Relaxed structures from a DFT study of Ti on Zr's site in ZrO2 (Pca21)

They can include metastable forms and reference structures, such as a clean host or a free molecule. Learned potentials proposed many of the starting structures, and made any amorphous part.

A periodic cell (O128TiZr63, charge -2, atomic moments summing to 1.7 μB), relaxed in r2SCAN:
192
Lattice="0 10.1442 10.1948 0 10.1442 -10.1948 -10.5722 10.1442 0" pbc="T T T"
O -1.283 10.35 -8.912
O -3.871 15.036 -8.92
O -6.507 15.405 -8.923
O -9.165 20.038 -8.873
O -7.219 18.092 -8.357
O -1.953 13.052 -8.336
Zr -0.175 9.004 -7.693
Zr -2.796 11.315 -7.676
Zr -5.448 14.033 -7.66
Zr -8.105 16.411 -7.647
O -1.423 10.339 -6.361
O -4.073 15.03 -6.372
O -6.718 15.4 -6.371
O -9.362 20.098 -6.351
O -0.711 7.955 -5.819
O -3.345 12.332 -5.812
O -5.989 13.025 -5.833
O -0.7 13.04 -5.798
O -8.634 17.4 -5.81
O -3.356 17.409 -5.83
O -5.996 18.102 -5.82
O -8.629 22.473 -5.797
Zr -2.471 8.959 -5.108
Zr -5.12 11.329 -5.107
Zr -7.775 14.03 -5.095
Zr -2.479 14.032 -5.106
Zr -10.418 16.4 -5.091
Zr -5.125 16.402 -5.106
Zr -7.776 19.111 -5.111
Zr -10.407 21.475 -5.104
O -1.215 5.247 -3.809
O -3.854 9.958 -3.824
O -6.497 10.322 -3.831
O -1.214 10.334 -3.817
O -9.126 15.049 -3.819
O -3.855 15.037 -3.822
O -6.494 15.41 -3.823
O -1.212 15.404 -3.815
O -9.146 20.105 -3.813
O -3.861 20.102 -3.824
O -6.507 20.48 -3.824
O -9.147 25.181 -3.812
O -1.936 7.956 -3.271
O -4.573 12.336 -3.277
O -7.2 13.022 -3.297
O -1.937 13.03 -3.269
O -9.869 17.417 -3.273
O -4.582 17.412 -3.278
O -7.226 18.106 -3.275
O -1.93 18.091 -3.296
O -9.87 22.479 -3.263
O -7.23 23.179 -3.269
Zr -2.805 6.249 -2.554
Zr -5.452 8.966 -2.554
Zr -0.162 8.963 -2.552
Zr -2.805 11.329 -2.56
Zr -5.453 14.033 -2.556
Zr -0.166 14.039 -2.552
Zr -8.095 16.401 -2.555
Zr -2.8 16.416 -2.55
Zr -5.454 19.108 -2.558
Zr -8.096 21.478 -2.555
Zr -0.172 3.839 -2.494
Zr -8.132 11.338 -2.523
O -1.433 5.297 -1.261
O -4.064 9.959 -1.277
O -1.43 10.336 -1.273
O -6.683 10.355 -1.278
O -4.071 15.033 -1.273
O -9.364 15.062 -1.274
O -6.718 15.406 -1.277
O -1.432 15.401 -1.271
O -9.363 20.11 -1.272
O -4.096 20.106 -1.277
O -6.726 20.476 -1.275
O -9.361 25.169 -1.267
O -8.633 12.385 -0.798
O -0.743 2.902 -0.736
O -3.358 7.273 -0.731
O -6.002 7.958 -0.733
O -0.709 7.97 -0.718
O -3.35 12.333 -0.73
O -5.978 13.041 -0.726
O -0.711 13.028 -0.727
O -8.647 17.421 -0.728
O -3.361 17.414 -0.73
O -6.003 18.099 -0.727
O -0.711 18.081 -0.726
O -8.641 22.48 -0.723
O -3.374 22.471 -0.726
O -6.006 23.172 -0.734
O -8.626 27.524 -0.697
Zr -2.445 3.859 -0.008
Zr -5.126 6.261 -0.01
Zr -7.792 8.998 -0.013
Zr -2.488 8.963 -0.009
Ti -10.359 11.324 0.044
Zr -5.133 11.333 -0.014
Zr -7.791 14.018 -0.015
Zr -2.486 14.034 -0.009
Zr -10.42 16.399 -0.004
Zr -5.127 16.402 -0.009
Zr -7.776 19.106 -0.009
Zr -2.465 19.136 -0.008
Zr -10.417 21.477 -0.009
Zr -5.132 21.474 -0.012
Zr -7.771 24.184 -0.009
Zr -10.409 26.555 0.009
O -1.216 5.265 1.284
O -3.869 9.96 1.272
O -6.515 10.334 1.267
O -1.224 10.333 1.272
O -9.148 15.033 1.279
O -3.862 15.03 1.273
O -6.503 15.417 1.28
O -1.224 15.395 1.277
O -9.156 20.102 1.27
O -3.895 20.087 1.268
O -6.517 20.478 1.273
O -9.146 25.162 1.285
O -4.578 7.267 1.82
O -1.939 7.953 1.816
O -4.581 12.337 1.821
O -7.212 13.025 1.811
O -1.94 13.022 1.813
O -9.864 17.412 1.824
O -4.586 17.402 1.829
O -7.227 18.103 1.822
O -1.934 18.084 1.814
O -9.87 22.477 1.815
O -4.582 22.476 1.818
O -7.218 23.168 1.809
O -9.882 27.53 1.843
O -9.844 12.341 1.866
Zr -0.158 3.868 2.54
Zr -2.804 6.245 2.535
Zr -5.464 8.963 2.537
Zr -0.169 8.96 2.537
Zr -8.13 11.328 2.521
Zr -2.814 11.33 2.539
Zr -5.459 14.035 2.535
Zr -0.166 14.034 2.541
Zr -8.096 16.399 2.542
Zr -2.806 16.404 2.542
Zr -5.452 19.107 2.539
Zr -8.093 21.475 2.532
O -1.433 5.271 3.836
O -4.077 9.959 3.822
O -6.716 10.332 3.821
O -1.435 10.327 3.813
O -9.357 15.035 3.833
O -4.077 15.031 3.823
O -6.719 15.406 3.826
O -1.433 15.404 3.828
O -9.356 20.101 3.813
O -4.066 20.099 3.818
O -6.714 20.478 3.818
O -9.371 25.173 3.832
O -0.724 13.019 4.343
O -8.637 22.487 4.337
O -0.708 7.956 4.359
O -3.36 12.336 4.362
O -5.997 13.034 4.372
O -8.638 17.411 4.376
O -3.353 17.407 4.372
O -5.997 18.099 4.37
Zr -2.478 8.959 5.094
Zr -5.13 11.332 5.087
Zr -7.772 14.036 5.096
Zr -2.479 14.029 5.094
Zr -10.413 16.411 5.101
Zr -5.128 16.403 5.089
Zr -7.77 19.116 5.096
Zr -10.41 21.476 5.076
O -1.213 10.339 6.355
O -3.861 15.032 6.368
O -6.502 15.407 6.374
O -9.158 20.116 6.357
O -9.853 22.512 6.844
O -4.592 12.337 6.913
O -1.948 13.015 6.899
O -9.867 17.418 6.931
O -4.579 17.41 6.915
O -7.225 18.102 6.918
Zr -5.445 14.035 7.638
Zr -0.153 9.008 7.676
Zr -2.793 11.318 7.651
Zr -8.101 16.417 7.654
O -1.467 10.281 8.88
O -4.072 15.034 8.915
O -6.713 15.403 8.92
O -9.282 20.035 8.912

A periodic cell (O128TiZr63, charge -1, atomic moments summing to 0.9 μB), relaxed in r2SCAN:
192
Lattice="0 10.1442 10.1948 0 10.1442 -10.1948 -10.5722 10.1442 0" pbc="T T T"
O -1.229 10.369 -8.952
O -3.859 15.03 -8.921
O -6.504 15.404 -8.917
O -9.155 20.119 -8.93
O -7.229 18.107 -8.365
O -1.947 13.053 -8.334
Zr -0.166 9.005 -7.697
Zr -2.791 11.322 -7.674
Zr -5.444 14.033 -7.654
Zr -8.097 16.41 -7.647
O -1.42 10.337 -6.379
O -4.073 15.03 -6.369
O -6.719 15.4 -6.368
O -9.356 20.102 -6.375
O -0.704 7.959 -5.835
O -3.345 12.329 -5.82
O -5.995 13.027 -5.822
O -0.703 13.032 -5.809
O -8.637 17.403 -5.815
O -3.356 17.409 -5.827
O -5.997 18.099 -5.824
O -8.64 22.481 -5.821
Zr -2.47 8.959 -5.111
Zr -5.122 11.33 -5.103
Zr -7.773 14.031 -5.091
Zr -2.483 14.031 -5.104
Zr -10.419 16.404 -5.096
Zr -5.126 16.399 -5.104
Zr -7.77 19.107 -5.109
Zr -10.409 21.472 -5.106
O -1.209 5.244 -3.806
O -3.854 9.955 -3.824
O -6.502 10.33 -3.819
O -1.214 10.33 -3.823
O -9.143 15.031 -3.811
O -3.857 15.033 -3.818
O -6.5 15.404 -3.818
O -1.214 15.4 -3.815
O -9.145 20.103 -3.822
O -3.858 20.103 -3.821
O -6.505 20.475 -3.822
O -9.144 25.176 -3.817
O -1.932 7.947 -3.279
O -4.578 12.333 -3.273
O -7.227 13.022 -3.265
O -1.935 13.026 -3.271
O -9.866 17.407 -3.271
O -4.58 17.408 -3.278
O -7.225 18.097 -3.276
O -1.931 18.093 -3.288
O -9.867 22.477 -3.271
O -7.226 23.173 -3.276
Zr -2.8 6.245 -2.55
Zr -5.449 8.961 -2.552
Zr -0.163 8.959 -2.556
Zr -2.806 11.328 -2.558
Zr -5.455 14.03 -2.553
Zr -0.163 14.035 -2.553
Zr -8.093 16.394 -2.551
Zr -5.45 19.105 -2.556
Zr -8.093 21.475 -2.556
Zr -0.171 3.848 -2.511
Zr -8.125 11.325 -2.522
Zr -2.802 16.411 -2.549
O -1.429 5.246 -1.256
O -4.066 9.956 -1.273
O -6.706 10.334 -1.273
O -1.429 10.329 -1.275
O -9.364 15.026 -1.26
O -4.075 15.03 -1.27
O -6.721 15.396 -1.268
O -1.431 15.399 -1.269
O -9.361 20.103 -1.273
O -4.09 20.105 -1.273
O -6.724 20.473 -1.272
O -9.359 25.172 -1.267
O -0.734 2.827 -0.711
O -3.352 7.261 -0.729
O -5.999 7.954 -0.727
O -0.712 7.951 -0.729
O -8.645 12.325 -0.716
O -3.352 12.334 -0.727
O -5.997 13.025 -0.723
O -0.711 13.026 -0.726
O -8.644 17.408 -0.727
O -3.355 17.415 -0.729
O -6.003 18.096 -0.729
O -0.711 18.084 -0.727
O -8.642 22.479 -0.726
O -3.37 22.473 -0.722
O -6.004 23.17 -0.731
O -8.634 27.544 -0.718
Zr -2.456 3.854 0.007
Zr -5.126 6.253 -0.007
Zr -7.788 8.979 -0.012
Zr -2.483 8.958 -0.007
Zr -5.129 11.326 -0.01
Ti -10.356 11.356 0.036
Zr -7.783 14.015 -0.001
Zr -2.486 14.034 -0.005
Zr -10.414 16.396 0.001
Zr -5.123 16.403 -0.007
Zr -7.772 19.101 -0.005
Zr -2.467 19.13 -0.017
Zr -10.414 21.473 -0.008
Zr -5.133 21.473 -0.006
Zr -7.768 24.181 -0.007
Zr -10.409 26.548 0.001
O -1.207 5.258 1.286
O -3.862 9.959 1.275
O -6.511 10.336 1.272
O -1.219 10.33 1.272
O -9.137 15.039 1.282
O -3.855 15.035 1.278
O -6.498 15.407 1.28
O -1.215 15.404 1.281
O -9.149 20.104 1.274
O -3.867 20.097 1.268
O -6.509 20.474 1.276
O -9.144 25.174 1.283
O -4.579 7.266 1.821
O -1.935 7.951 1.818
O -9.855 12.35 1.82
O -4.577 12.337 1.818
O -7.214 13.033 1.828
O -1.934 13.026 1.819
O -9.859 17.412 1.822
O -4.577 17.407 1.826
O -7.219 18.1 1.823
O -1.93 18.112 1.819
O -9.865 22.481 1.818
O -4.578 22.477 1.823
O -7.219 23.17 1.817
O -9.866 27.563 1.82
Zr -0.151 3.875 2.546
Zr -2.804 6.247 2.541
Zr -5.456 8.963 2.541
Zr -0.164 8.96 2.54
Zr -8.11 11.337 2.528
Zr -2.808 11.33 2.543
Zr -5.446 14.037 2.543
Zr -0.161 14.036 2.547
Zr -8.088 16.402 2.548
Zr -2.798 16.412 2.541
Zr -5.443 19.11 2.54
Zr -8.09 21.474 2.54
O -1.43 5.264 3.834
O -4.074 9.96 3.823
O -6.719 10.336 3.821
O -1.43 10.329 3.817
O -9.356 15.037 3.832
O -4.069 15.035 3.826
O -6.712 15.407 3.828
O -1.432 15.405 3.83
O -9.354 20.102 3.82
O -4.062 20.103 3.82
O -6.711 20.476 3.824
O -9.364 25.178 3.832
O -0.708 7.955 4.362
O -3.355 12.337 4.366
O -5.995 13.031 4.372
O -0.714 13.021 4.36
O -8.636 17.411 4.376
O -3.35 17.408 4.37
O -5.993 18.102 4.371
O -8.637 22.484 4.356
Zr -2.478 8.959 5.094
Zr -5.127 11.33 5.091
Zr -7.769 14.036 5.092
Zr -2.478 14.031 5.096
Zr -10.414 16.409 5.103
Zr -5.123 16.402 5.094
Zr -7.766 19.111 5.099
Zr -10.409 21.471 5.083
O -1.21 10.333 6.359
O -3.856 15.03 6.372
O -6.501 15.403 6.376
O -9.148 20.107 6.372
O -4.585 12.334 6.916
O -1.942 13.017 6.915
O -9.866 17.415 6.929
O -4.574 17.405 6.922
O -7.219 18.098 6.919
O -9.861 22.49 6.886
Zr -2.794 11.318 7.65
Zr -5.443 14.032 7.641
Zr -8.098 16.408 7.644
Zr -0.155 8.992 7.67
O -1.462 10.289 8.883
O -4.068 15.027 8.922
O -6.716 15.402 8.921
O -9.336 20.087 8.931

A periodic cell (O64TiZr31, charge +2), relaxed in HSE06:
96
Lattice="10.5722 0 0 5.2861 -10.1442 0 5.2861 0 -10.1948" pbc="T T T"
Zr 16.02 -8.945 -10.181
Zr 10.723 -3.9 -10.173
Zr 15.997 -3.833 -10.178
Zr 13.359 -1.184 -10.184
Zr 18.498 -6.187 -10.089
Zr 13.418 -6.13 -10.147
Ti 10.773 -9.271 -9.987
O 14.671 -9.969 -8.923
O 20.015 -10.01 -8.925
O 11.98 -5.254 -8.896
O 17.254 -5.196 -8.868
O 9.341 -4.9 -8.9
O 14.626 -4.882 -8.902
O 6.722 -0.19 -8.929
O 12.04 -0.127 -8.902
O 8.69 -7.314 -8.494
O 11.263 -8.037 -8.438
O 16.592 -7.869 -8.449
O 13.915 -7.269 -8.409
O 5.996 -2.86 -8.364
O 11.276 -2.855 -8.404
O 8.64 -2.187 -8.387
O 13.914 -2.194 -8.367
Zr 10.406 -6.299 -7.652
Zr 13.045 -8.933 -7.632
Zr 18.336 -8.93 -7.625
Zr 15.666 -6.254 -7.6
Zr 13.013 -3.863 -7.608
Zr 7.776 -3.849 -7.595
Zr 5.116 -1.231 -7.577
Zr 10.404 -1.183 -7.624
O 9.103 -9.983 -6.373
O 14.402 -9.969 -6.361
O 9.112 -4.926 -6.357
O 6.481 -0.162 -6.363
O 11.755 -0.164 -6.352
O 6.465 -5.229 -6.348
O 11.741 -5.245 -6.345
O 14.382 -4.901 -6.35
O 12.47 -7.912 -5.866
O 17.75 -7.909 -5.915
O 9.816 -7.313 -5.891
O 15.105 -7.28 -5.848
O 12.463 -2.861 -5.835
O 7.19 -2.844 -5.828
O 4.537 -2.207 -5.817
O 9.829 -2.22 -5.845
Zr 10.732 -8.954 -5.093
Zr 16.002 -8.95 -5.102
Zr 8.083 -6.272 -5.099
Zr 13.356 -6.256 -5.069
Zr 5.438 -3.874 -5.089
Zr 10.715 -3.885 -5.067
Zr 8.089 -1.17 -5.077
Zr 13.354 -1.198 -5.091
O 9.349 -9.969 -3.822
O 14.66 -9.964 -3.802
O 6.723 -5.23 -3.817
O 12.02 -5.241 -3.783
O 9.361 -4.914 -3.803
O 14.658 -4.878 -3.808
O 6.717 -0.164 -3.812
O 12.004 -0.181 -3.795
O 6.094 -7.899 -3.407
O 11.319 -7.91 -3.313
O 8.666 -7.309 -3.32
O 14.017 -7.296 -3.255
O 6.012 -2.855 -3.291
O 11.302 -2.867 -3.256
O 3.355 -2.212 -3.282
O 8.662 -2.184 -3.271
Zr 5.211 -6.223 -2.653
Zr 7.776 -8.995 -2.612
Zr 5.122 -1.189 -2.552
Zr 13.066 -8.955 -2.536
Zr 10.393 -6.266 -2.542
Zr 13.055 -3.895 -2.518
Zr 7.767 -3.848 -2.537
Zr 10.407 -1.167 -2.519
O 9.099 -9.967 -1.271
O 6.506 -5.217 -1.273
O 9.14 -4.85 -1.251
O 6.473 -0.154 -1.257
O 14.436 -9.923 -1.21
O 3.856 -5.155 -1.243
O 11.719 -5.236 -1.23
O 1.19 -0.141 -1.197
O 12.541 -7.889 -0.765
O 6.946 -7.813 -0.772
O 5.521 -7.628 -0.84
O 9.72 -7.32 -0.77
O 4.54 -2.26 -0.78
O 1.936 -2.898 -0.717
O 7.204 -2.855 -0.732
O 9.852 -2.167 -0.723
Zr 2.832 -1.21 -0.005

A periodic cell (O64TiZr31), relaxed in HSE06:
96
Lattice="10.5722 0 0 5.2861 -10.1442 0 5.2861 0 -10.1948" pbc="T T T"
Zr 16.011 -8.954 -10.178
Zr 13.372 -6.259 -10.167
Zr 10.737 -3.883 -10.179
Zr 16.015 -3.884 -10.185
Zr 8.066 -1.19 -10.163
Ti 10.821 -8.853 -10.116
Zr 18.647 -6.292 -10.144
O 20.038 -9.906 -9.016
O 14.682 -9.982 -8.91
O 12.036 -5.232 -8.891
O 17.321 -5.24 -8.907
O 9.399 -4.907 -8.899
O 14.673 -4.894 -8.894
O 6.765 -0.155 -8.889
O 12.05 -0.151 -8.906
O 11.289 -7.939 -8.462
O 16.586 -7.922 -8.397
O 13.942 -7.278 -8.382
O 11.315 -2.851 -8.402
O 6.029 -2.845 -8.407
O 8.668 -2.215 -8.393
O 13.958 -2.171 -8.393
O 8.642 -7.247 -8.346
Zr 5.146 -1.144 -7.692
Zr 13.07 -8.961 -7.637
Zr 18.359 -8.943 -7.645
Zr 10.424 -6.254 -7.622
Zr 15.702 -6.259 -7.623
Zr 7.776 -3.88 -7.626
Zr 13.069 -3.858 -7.627
Zr 10.429 -1.188 -7.633
O 9.136 -9.971 -6.402
O 14.42 -9.975 -6.372
O 6.475 -5.236 -6.354
O 9.124 -4.908 -6.354
O 6.489 -0.163 -6.364
O 11.781 -0.172 -6.351
O 11.767 -5.227 -6.35
O 14.404 -4.902 -6.347
O 12.482 -7.918 -5.869
O 4.569 -2.201 -5.86
O 9.856 -2.213 -5.857
O 7.21 -7.937 -5.846
O 9.853 -7.287 -5.841
O 15.135 -7.286 -5.837
O 7.211 -2.868 -5.841
O 12.496 -2.853 -5.844
Zr 10.732 -8.963 -5.085
Zr 16.025 -8.96 -5.09
Zr 8.088 -6.268 -5.081
Zr 13.375 -6.265 -5.077
Zr 5.438 -3.865 -5.086
Zr 10.734 -3.873 -5.068
Zr 8.096 -1.193 -5.091
Zr 13.391 -1.185 -5.094
O 9.374 -9.984 -3.824
O 14.669 -9.979 -3.84
O 6.731 -5.251 -3.8
O 12.029 -5.244 -3.804
O 9.381 -4.918 -3.807
O 14.673 -4.912 -3.799
O 6.735 -0.179 -3.819
O 12.022 -0.182 -3.775
O 6.007 -7.929 -3.304
O 11.285 -7.931 -3.308
O 8.633 -7.291 -3.276
O 13.945 -7.292 -3.274
O 6.009 -2.864 -3.295
O 11.297 -2.868 -3.282
O 3.368 -2.235 -3.315
O 8.66 -2.231 -3.318
Zr 7.73 -8.952 -2.501
Zr 13.048 -8.977 -2.543
Zr 5.136 -6.271 -2.547
Zr 10.404 -6.271 -2.533
Zr 7.771 -3.88 -2.537
Zr 13.05 -3.894 -2.529
Zr 5.106 -1.201 -2.541
Zr 10.398 -1.165 -2.511
O 14.295 -10.079 -1.352
O 9.067 -10.01 -1.264
O 11.749 -5.241 -1.255
O 9.109 -4.913 -1.254
O 6.417 -0.16 -1.26
O 6.466 -5.269 -1.244
O 3.827 -5.003 -1.247
O 1.079 -0.065 -1.19
O 7.199 -2.865 -0.757
O 1.912 -2.845 -0.763
O 4.541 -2.248 -0.763
O 9.841 -2.237 -0.752
O 7.191 -7.949 -0.684
O 12.492 -7.932 -0.743
O 4.62 -7.467 -0.671
O 9.832 -7.299 -0.748
Zr 8.093 -1.178 -0.011

A periodic cell (O64TiZr31, charge -1, net moment 1 μB), relaxed in HSE06:
96
Lattice="10.5722 0 0 5.2861 -10.1442 0 5.2861 0 -10.1948" pbc="T T T"
Zr 16.013 -8.961 -10.192
Zr 13.362 -6.275 -10.181
Zr 18.695 -6.296 -10.179
Zr 10.734 -3.877 -10.183
Zr 16.026 -3.894 -10.182
Ti 10.799 -8.916 -10.137
O 14.642 -9.97 -8.923
O 19.929 -9.945 -8.947
O 12.027 -5.229 -8.906
O 17.307 -5.246 -8.908
O 9.383 -4.899 -8.904
O 14.666 -4.897 -8.902
O 6.715 -0.153 -8.915
O 12 -0.179 -8.924
O 11.313 -7.911 -8.367
O 16.578 -7.943 -8.387
O 13.945 -7.275 -8.381
O 6.008 -2.854 -8.389
O 11.292 -2.863 -8.38
O 8.642 -2.204 -8.382
O 13.937 -2.195 -8.381
O 8.64 -7.258 -8.349
Zr 18.351 -8.967 -7.664
Zr 10.4 -1.183 -7.65
Zr 5.119 -1.149 -7.68
Zr 13.033 -8.948 -7.646
Zr 10.418 -6.268 -7.631
Zr 15.703 -6.261 -7.64
Zr 7.765 -3.885 -7.636
Zr 13.058 -3.875 -7.634
O 9.137 -9.968 -6.376
O 14.42 -9.972 -6.376
O 6.48 -5.241 -6.357
O 11.773 -5.238 -6.356
O 14.415 -4.899 -6.356
O 6.487 -0.171 -6.368
O 11.784 -0.179 -6.376
O 9.122 -4.895 -6.349
O 7.218 -7.942 -5.843
O 12.502 -7.938 -5.825
O 9.863 -7.274 -5.816
O 15.143 -7.279 -5.838
O 7.213 -2.869 -5.829
O 12.499 -2.867 -5.828
O 4.57 -2.204 -5.843
O 9.86 -2.205 -5.844
Zr 10.739 -8.959 -5.084
Zr 16.031 -8.961 -5.105
Zr 8.09 -6.266 -5.08
Zr 13.387 -6.26 -5.082
Zr 5.447 -3.88 -5.081
Zr 10.734 -3.88 -5.077
Zr 8.102 -1.19 -5.092
Zr 13.391 -1.189 -5.095
O 9.375 -9.985 -3.823
O 14.668 -9.974 -3.835
O 6.742 -5.239 -3.806
O 12.021 -5.246 -3.813
O 9.382 -4.91 -3.806
O 14.669 -4.916 -3.801
O 6.737 -0.176 -3.818
O 12.014 -0.173 -3.822
O 6.002 -7.934 -3.309
O 11.283 -7.945 -3.283
O 8.641 -7.286 -3.277
O 13.928 -7.286 -3.283
O 6.002 -2.865 -3.283
O 11.291 -2.869 -3.275
O 3.362 -2.217 -3.293
O 8.653 -2.22 -3.304
Zr 7.731 -8.96 -2.515
Zr 13.061 -8.971 -2.535
Zr 5.115 -6.296 -2.501
Zr 10.404 -6.271 -2.534
Zr 7.769 -3.879 -2.535
Zr 13.048 -3.891 -2.533
Zr 5.117 -1.19 -2.54
Zr 10.416 -1.163 -2.514
O 9.127 -9.974 -1.272
O 14.368 -10.033 -1.323
O 11.767 -5.253 -1.266
O 6.476 -5.248 -1.254
O 3.84 -4.917 -1.256
O 9.117 -4.912 -1.26
O 1.217 -0.189 -1.26
O 6.464 -0.172 -1.27
O 12.484 -7.952 -0.731
O 7.209 -7.944 -0.734
O 4.548 -7.326 -0.719
O 9.849 -7.28 -0.733
O 1.928 -2.88 -0.733
O 7.203 -2.863 -0.741
O 4.554 -2.21 -0.743
O 9.851 -2.229 -0.737
Zr 2.775 -1.171 -0.002
Zr 8.107 -1.169 -0.004

A periodic cell (O64TiZr31, charge -2, net moment 2 μB), relaxed in HSE06:
96
Lattice="10.5722 0 0 5.2861 -10.1442 0 5.2861 0 -10.1948" pbc="T T T"
Zr 10.727 -3.864 -10.186
Zr 16.031 -3.896 -10.177
Zr 13.396 -1.165 -10.188
Ti 10.793 -8.962 -10.137
O 14.623 -9.969 -8.928
O 19.86 -9.979 -8.893
O 17.296 -5.256 -8.906
O 12.016 -5.239 -8.914
O 9.376 -4.899 -8.911
O 14.657 -4.9 -8.907
O 11.969 -0.194 -8.928
O 6.711 -0.251 -8.848
O 16.575 -7.954 -8.385
O 8.641 -7.262 -8.358
O 13.946 -7.285 -8.402
O 5.992 -2.887 -8.366
O 11.289 -2.872 -8.368
O 8.651 -2.221 -8.376
O 13.937 -2.223 -8.381
O 11.328 -7.919 -8.308
Zr 13.011 -8.956 -7.655
Zr 18.349 -8.981 -7.675
Zr 15.698 -6.266 -7.653
Zr 5.115 -1.15 -7.673
Zr 10.387 -1.184 -7.658
Zr 10.414 -6.276 -7.638
Zr 7.758 -3.89 -7.641
Zr 13.054 -3.887 -7.639
O 9.137 -9.966 -6.357
O 14.42 -9.979 -6.38
O 6.479 -5.249 -6.359
O 11.776 -5.244 -6.358
O 9.123 -4.895 -6.352
O 14.418 -4.901 -6.362
O 11.785 -0.186 -6.387
O 6.48 -0.172 -6.337
O 7.225 -7.942 -5.854
O 15.142 -7.279 -5.855
O 12.514 -7.947 -5.803
O 9.869 -7.269 -5.815
O 7.218 -2.868 -5.826
O 12.506 -2.873 -5.821
O 4.57 -2.207 -5.827
O 9.864 -2.203 -5.838
Zr 10.742 -8.953 -5.074
Zr 16.036 -8.959 -5.122
Zr 8.092 -6.267 -5.083
Zr 13.393 -6.262 -5.083
Zr 5.453 -3.884 -5.08
Zr 10.736 -3.88 -5.083
Zr 8.102 -1.184 -5.091
Zr 13.392 -1.186 -5.091
O 9.381 -9.987 -3.819
O 14.673 -9.965 -3.837
O 6.761 -5.216 -3.816
O 12.022 -5.242 -3.816
O 9.389 -4.902 -3.811
O 14.669 -4.91 -3.806
O 6.744 -0.172 -3.805
O 12.006 -0.161 -3.84
O 6.011 -7.911 -3.355
O 11.289 -7.942 -3.272
O 8.664 -7.285 -3.302
O 13.926 -7.284 -3.295
O 6.001 -2.854 -3.283
O 11.29 -2.864 -3.276
O 3.358 -2.205 -3.28
O 8.655 -2.212 -3.305
Zr 13.072 -8.968 -2.528
Zr 7.722 -8.946 -2.515
Zr 5.115 -6.3 -2.482
Zr 10.407 -6.264 -2.54
Zr 7.771 -3.869 -2.536
Zr 13.047 -3.882 -2.531
Zr 5.122 -1.176 -2.534
Zr 10.425 -1.153 -2.511
O 14.368 -10.052 -1.329
O 9.149 -9.942 -1.271
O 11.777 -5.254 -1.272
O 6.476 -5.207 -1.265
O 3.843 -4.857 -1.26
O 9.123 -4.903 -1.27
O 1.294 -0.258 -1.294
O 6.473 -0.167 -1.268
O 7.229 -7.867 -0.829
O 4.519 -7.229 -0.768
O 12.49 -7.958 -0.725
O 9.871 -7.261 -0.733
O 1.933 -2.895 -0.71
O 7.202 -2.853 -0.736
O 4.56 -2.183 -0.731
O 9.858 -2.229 -0.731
Zr 10.723 -8.957 -0.004
Zr 8.074 -6.269 -0.004
Zr 13.422 -6.285 -0.001
Zr 2.77 -1.153 -0.004

A periodic cell (O64TiZr31, charge +1, net moment 1 μB), relaxed in HSE06:
96
Lattice="10.5722 0 0 5.2861 -10.1442 0 5.2861 0 -10.1948" pbc="T T T"
Zr 16.019 -8.95 -10.179
Zr 10.739 -3.885 -10.181
Zr 16.037 -3.862 -10.194
Zr 8.085 -1.188 -10.18
Ti 10.745 -9.054 -10.095
Zr 18.638 -6.25 -10.132
Zr 13.416 -6.148 -10.149
O 20.013 -9.934 -8.979
O 14.668 -9.971 -8.921
O 12.025 -5.224 -8.889
O 17.315 -5.232 -8.91
O 9.392 -4.909 -8.904
O 14.665 -4.883 -8.906
O 6.725 -0.155 -8.93
O 12.037 -0.144 -8.913
O 11.256 -7.989 -8.438
O 16.577 -7.915 -8.399
O 8.643 -7.262 -8.372
O 13.923 -7.266 -8.397
O 6.019 -2.857 -8.389
O 11.299 -2.846 -8.403
O 8.651 -2.201 -8.392
O 13.937 -2.171 -8.376
Zr 5.136 -1.181 -7.651
Zr 13.042 -8.944 -7.649
Zr 18.342 -8.939 -7.634
Zr 10.424 -6.286 -7.635
Zr 15.691 -6.26 -7.615
Zr 7.78 -3.873 -7.618
Zr 13.045 -3.851 -7.611
Zr 10.412 -1.181 -7.636
O 9.132 -9.974 -6.392
O 14.413 -9.965 -6.372
O 6.479 -5.24 -6.361
O 11.763 -5.236 -6.352
O 9.124 -4.912 -6.358
O 14.404 -4.9 -6.355
O 6.492 -0.17 -6.371
O 11.772 -0.17 -6.361
O 12.477 -7.919 -5.867
O 9.846 -2.211 -5.85
O 7.199 -7.94 -5.849
O 9.844 -7.288 -5.841
O 15.128 -7.28 -5.838
O 7.208 -2.868 -5.828
O 12.483 -2.861 -5.835
O 4.564 -2.205 -5.848
Zr 10.739 -8.958 -5.093
Zr 16.008 -8.963 -5.1
Zr 8.089 -6.267 -5.09
Zr 13.37 -6.258 -5.08
Zr 5.442 -3.878 -5.09
Zr 10.724 -3.881 -5.074
Zr 8.094 -1.183 -5.092
Zr 13.384 -1.195 -5.107
O 9.354 -9.973 -3.826
O 14.657 -9.973 -3.821
O 6.718 -5.25 -3.809
O 12.016 -5.247 -3.804
O 9.366 -4.917 -3.809
O 14.663 -4.906 -3.807
O 6.722 -0.174 -3.819
O 12.009 -0.196 -3.805
O 6.035 -7.936 -3.319
O 11.297 -7.932 -3.295
O 8.643 -7.295 -3.285
O 13.962 -7.288 -3.269
O 6.006 -2.866 -3.285
O 11.292 -2.875 -3.269
O 3.364 -2.22 -3.304
O 8.655 -2.211 -3.294
Zr 7.752 -8.987 -2.597
Zr 5.156 -6.27 -2.569
Zr 13.06 -8.967 -2.538
Zr 10.405 -6.268 -2.542
Zr 7.766 -3.875 -2.549
Zr 13.053 -3.895 -2.537
Zr 5.111 -1.198 -2.545
Zr 10.395 -1.175 -2.517
O 9.067 -9.966 -1.267
O 14.368 -10.014 -1.281
O 6.507 -5.268 -1.251
O 11.764 -5.25 -1.253
O 3.856 -5.013 -1.253
O 9.149 -4.869 -1.26
O 6.444 -0.156 -1.264
O 1.123 -0.086 -1.212
O 1.928 -2.858 -0.754
O 4.552 -2.228 -0.758
O 7.107 -7.906 -0.687
O 12.53 -7.919 -0.733
O 4.806 -7.503 -0.714
O 9.779 -7.3 -0.744
O 7.207 -2.869 -0.746
O 9.853 -2.204 -0.729
Zr 8.086 -1.187 -0.001
